LaY2Ni9 (R-3m)

The starting structure is a calculated one from the Open Quantum Materials Database.

We optimised the atoms and lattice with plane-wave r2SCAN in VASP, keeping the symmetry. For comparison we relaxed it with PBEsol (VASP) and the machine-learned potential MACE-MPA-0.

Computing times, on virtual CPUs of a shared Intel Xeon server
Method | k-points | One run
r2SCAN (VASP) | 8×8×8 | not given
r2SCAN (GPAW) | 8×8×8 | 47 min on 8 CPUs
PBEsol (VASP) | 8×8×8 | not given
MACE-MPA-0 | n/a | under 1 s on 1 CPU
PBEsol+DMFT (w2dynamics) | 8×8×8 | not given
One run is the wall time to compute the 12-atom cell from scratch, at fixed geometry with those k-points, plus any analysis of its bands, orbitals and charges, which differs between methods. DMFT's k-points and times are for primitive cells, which can have fewer atoms, and one run covers its bands and all the iterations of its loop.

The properties listed below are for a state with no moment on Ni. The density of states is a broadened average over interpolated bands, and can be 20% or more from the value at the Fermi level itself. A review of the runs doubts the density of states from PBEsol (VASP), as the average over energy may be far from the value at the Fermi level itself, and can even change the other way.

The crystal is trigonal (R-3m). Its primitive cell in POSCAR format:
LaY2Ni9
1.0
-4.9731 0 0
2.4865 -4.3068 0
2.4865 1.4356 8.0836
Ni Y La
9 2 1
Direct
0 0.5 0.5
0.6653 0.3326 0.9979
0.3347 0.6674 0.0021
0.3338 0.4168 0.7506
0.6662 0.5832 0.2494
0.3338 0.917 0.7506
0.6662 0.083 0.2494
0.8336 0.4168 0.7506
0.1664 0.5832 0.2494
0.2797 0.1398 0.4195
0.7203 0.8602 0.5805
0 0 0

Method | Formation energy (eV/atom) | Volume per atom (Å³) | Bulk modulus (GPa) | Density of states within 0.4 eV of E_F (states/eV per atom)
r2SCAN | −0.332 | 14.43 | n/a | 0.95
PBEsol | −0.381 | 14.11 | n/a | 0.99
MACE-MPA-0 | −0.373 | 14.84 | 122 | n/a

It has no band gap in r2SCAN, and the states at the Fermi level are mainly Ni d. Dynamical mean-field theory (PBEsol+DMFT in w2dynamics; U = 8.5 eV and J = 0.93 eV on Ni d; no 4f states) describes the paramagnet at 600 K. Such results depend on U and J. The paramagnet is a Fermi liquid. It has a mass enhancement of 1.6 and no large unscreened d moment.

The measured lattice constant a is 5.034 Å (quoted by Ben Belgacem et al., 2016), while r2SCAN gives 4.973 Å. The measured lattice constant c is 24.507 Å (quoted by Ben Belgacem et al., 2016), while r2SCAN gives 24.251 Å. The measured volume per atom is 14.94 Å³ (quoted by Ben Belgacem et al., 2016), while r2SCAN gives 14.43 Å³.

At 0 K, MACE-MPA-0 finds no imaginary vibration in a supercell of 48 atoms.